Relaxed structures: KLaSn2O6

Shear strain was applied to KLaSn2O6 between [110] and [001]. The strain is the decrease of the right angle between them, in hundredths of a radian. Indices refer to the conventional cell of the ordered crystal (P4/mmm). Only the atoms relaxed in the strained cells.

KLaSn2O6 (P4/mmm), +2.25% shear strain between [110] and [001], relaxed in PBEsol (GPAW):
{"group": "C2/m", "cell": {"a": 5.714, "b": 5.714, "c": 8.158, "beta": 91.29}, "sites": [["K", "2a", 0, 0, 0], ["La", "2c", 0, 0, 0.5], ["O", "2b", 0, 0.5, 0], ["O", "2d", 0, 0.5, 0.5], ["O", "8j", 0.2466, 0.2493, 0.2832], ["Sn", "4i", 0.0034, 0.5, 0.7541]]}

KLaSn2O6 (P4/mmm), +4.5% shear strain between [110] and [001], relaxed in PBEsol (GPAW):
{"group": "C2/m", "cell": {"a": 5.715, "b": 5.714, "c": 8.159, "beta": 92.58}, "sites": [["K", "2a", 0, 0, 0], ["La", "2c", 0, 0, 0.5], ["O", "2b", 0, 0.5, 0], ["O", "2d", 0, 0.5, 0.5], ["O", "8j", 0.2432, 0.2485, 0.2832], ["Sn", "4i", 0.0068, 0.5, 0.7541]]}

KLaSn2O6 (P4/mmm), +6.75% shear strain between [110] and [001], relaxed in PBEsol (GPAW):
{"group": "C2/m", "cell": {"a": 5.717, "b": 5.714, "c": 8.162, "beta": 93.87}, "sites": [["K", "2a", 0, 0, 0], ["La", "2c", 0, 0, 0.5], ["O", "2b", 0, 0.5, 0], ["O", "2d", 0, 0.5, 0.5], ["O", "8j", 0.2398, 0.2478, 0.2833], ["Sn", "4i", 0.0101, 0.5, 0.7543]]}
